Relaxed structures: Sr4O2TeSe

In Sr4O2TeSe, every Sr atom was replaced by Ca, Ba or Pb. Each began in the structure of Sr4O2TeSe, and the atoms and the lattice relaxed within its symmetry.

Sr4O2TeSe (Amm2), relaxed in r2SCAN (VASP):
{"group": "Amm2", "cell": {"a": 7.124, "b": 4.215, "c": 14.447}, "sites": [["O", "2a", 0, 0, 0.1114], ["O", "2b", 0.5, 0, 0.8873], ["Se", "2b", 0.5, 0, 0.6249], ["Sr", "2a", 0, 0, 0.6914], ["Sr", "2b", 0.5, 0, 0.3032], ["Sr", "4c", 0.2576, 0, 0.004], ["Te", "2a", 0, 0, 0.3738]]}

Sr4O2TeSe (Amm2), relaxed in SG4 (VASP):
{"group": "Amm2", "cell": {"a": 7.056, "b": 4.173, "c": 14.299}, "sites": [["O", "2a", 0, 0, 0.1124], ["O", "2b", 0.5, 0, 0.8862], ["Se", "2b", 0.5, 0, 0.6244], ["Sr", "2a", 0, 0, 0.6925], ["Sr", "2b", 0.5, 0, 0.3022], ["Sr", "4c", 0.2576, 0, 0.004], ["Te", "2a", 0, 0, 0.3744]]}

Ca4O2TeSe (Amm2), relaxed in PBEsol (VASP):
{"group": "Amm2", "cell": {"a": 6.635, "b": 3.941, "c": 13.525}, "sites": [["Ca", "2a", 0, 0, 0.6871], ["Ca", "2b", 0.5, 0, 0.3075], ["Ca", "4c", 0.2575, 0, 0.0041], ["O", "2a", 0, 0, 0.1092], ["O", "2b", 0.5, 0, 0.8898], ["Se", "2b", 0.5, 0, 0.6274], ["Te", "2a", 0, 0, 0.3709]]}

Ca4O2TeSe (Amm2), relaxed in SG4 (VASP):
{"group": "Amm2", "cell": {"a": 6.638, "b": 3.943, "c": 13.525}, "sites": [["Ca", "2a", 0, 0, 0.6871], ["Ca", "2b", 0.5, 0, 0.3074], ["Ca", "4c", 0.2575, 0, 0.0041], ["O", "2a", 0, 0, 0.1094], ["O", "2b", 0.5, 0, 0.8897], ["Se", "2b", 0.5, 0, 0.6273], ["Te", "2a", 0, 0, 0.371]]}

Ba4O2TeSe (Amm2), relaxed in PBEsol (VASP):
{"group": "Amm2", "cell": {"a": 7.422, "b": 4.396, "c": 15.066}, "sites": [["Ba", "2a", 0, 0, 0.6943], ["Ba", "2b", 0.5, 0, 0.3001], ["Ba", "4c", 0.2587, 0, 0.0042], ["O", "2a", 0, 0, 0.1141], ["O", "2b", 0.5, 0, 0.8836], ["Se", "2b", 0.5, 0, 0.6231], ["Te", "2a", 0, 0, 0.3765]]}

Ba4O2TeSe (Amm2), relaxed in SG4 (VASP):
{"group": "Amm2", "cell": {"a": 7.422, "b": 4.396, "c": 15.054}, "sites": [["Ba", "2a", 0, 0, 0.6943], ["Ba", "2b", 0.5, 0, 0.3001], ["Ba", "4c", 0.2587, 0, 0.0043], ["O", "2a", 0, 0, 0.1143], ["O", "2b", 0.5, 0, 0.8834], ["Se", "2b", 0.5, 0, 0.6228], ["Te", "2a", 0, 0, 0.3767]]}

Pb4O2TeSe (Amm2), unstable to distortion according to a learned potential, relaxed in PBEsol (VASP):
{"group": "Amm2", "cell": {"a": 6.872, "b": 4.015, "c": 14.753}, "sites": [["O", "2a", 0, 0, 0.1157], ["O", "2b", 0.5, 0, 0.8814], ["Pb", "2a", 0, 0, 0.6956], ["Pb", "2b", 0.5, 0, 0.3003], ["Pb", "4c", 0.2577, 0, 0.004], ["Se", "2b", 0.5, 0, 0.6209], ["Te", "2a", 0, 0, 0.3781]]}

Pb4O2TeSe (Amm2), unstable to distortion according to a learned potential, relaxed in SG4 (VASP):
{"group": "Amm2", "cell": {"a": 6.847, "b": 4.01, "c": 14.737}, "sites": [["O", "2a", 0, 0, 0.1162], ["O", "2b", 0.5, 0, 0.8809], ["Pb", "2a", 0, 0, 0.6961], ["Pb", "2b", 0.5, 0, 0.2996], ["Pb", "4c", 0.2577, 0, 0.004], ["Se", "2b", 0.5, 0, 0.6208], ["Te", "2a", 0, 0, 0.3783]]}

Ba4O2TeSe (Amm2), held on the lattice of Sr4O2TeSe, relaxed in r2SCAN (VASP):
{"group": "Amm2", "cell": {"a": 7.124, "b": 4.215, "c": 14.448}, "sites": [["Ba", "2a", 0, 0, 0.7002], ["Ba", "2b", 0.5, 0, 0.2926], ["Ba", "4c", 0.2609, 0, 0.0046], ["O", "2a", 0, 0, 0.1178], ["O", "2b", 0.5, 0, 0.8779], ["Se", "2b", 0.5, 0, 0.6235], ["Te", "2a", 0, 0, 0.3787]]}

Ba4O2TeSe (Amm2), held on the lattice of Sr4O2TeSe, relaxed in PBEsol (VASP):
{"group": "Amm2", "cell": {"a": 7.052, "b": 4.17, "c": 14.298}, "sites": [["Ba", "2a", 0, 0, 0.7011], ["Ba", "2b", 0.5, 0, 0.2918], ["Ba", "4c", 0.2615, 0, 0.0047], ["O", "2a", 0, 0, 0.1181], ["O", "2b", 0.5, 0, 0.8771], ["Se", "2b", 0.5, 0, 0.6232], ["Te", "2a", 0, 0, 0.3793]]}

Ba4O2TeSe (Amm2), held on the lattice of Sr4O2TeSe, relaxed in SG4 (VASP):
{"group": "Amm2", "cell": {"a": 7.055, "b": 4.173, "c": 14.299}, "sites": [["Ba", "2a", 0, 0, 0.7011], ["Ba", "2b", 0.5, 0, 0.2918], ["Ba", "4c", 0.2615, 0, 0.0047], ["O", "2a", 0, 0, 0.1183], ["O", "2b", 0.5, 0, 0.877], ["Se", "2b", 0.5, 0, 0.623], ["Te", "2a", 0, 0, 0.3794]]}
